Relaxed structures: CuO

In CuO, one Cu atom in 16 was replaced by Cr, Ag or Au. All runs used one cell of 32 atoms, in which the atoms and the lattice relaxed.

Cr substituting for Cu in CuO (P42/mmc), 1 in 16, spin-polarized, relaxed in r2SCAN:
{"group": "Fmmm", "cell": {"a": 10.363, "b": 11.533, "c": 11.544}, "sites": [["Cr", "4b", 0, 0, 0.5], ["Cu", "4a", 0, 0, 0], ["Cu", "8c", 0, 0.25, 0.25], ["Cu", "8h", 0, 0.2483, 0], ["Cu", "8i", 0, 0, 0.2507], ["Cu", "32p", 0.2496, 0.125, 0.1251], ["O", "16o", 0.1249, 0.1246, 0], ["O", "16o", 0.1252, 0.1259, 0.5], ["O", "32p", 0.1249, 0.125, 0.2504]]}

Cr substituting for Cu in CuO (P42/mmc), 1 in 16, spin-polarized, relaxed in PBEsol:
{"group": "Fmmm", "cell": {"a": 10.234, "b": 11.545, "c": 11.587}, "sites": [["Cr", "4b", 0, 0, 0.5], ["Cu", "4a", 0, 0, 0], ["Cu", "8c", 0, 0.25, 0.25], ["Cu", "8h", 0, 0.2489, 0.5], ["Cu", "8i", 0, 0, 0.2518], ["Cu", "32p", 0.2492, 0.1235, 0.1254], ["O", "16o", 0.1243, 0.1244, 0], ["O", "16o", 0.1259, 0.123, 0.5], ["O", "32p", 0.1247, 0.1251, 0.2505]]}
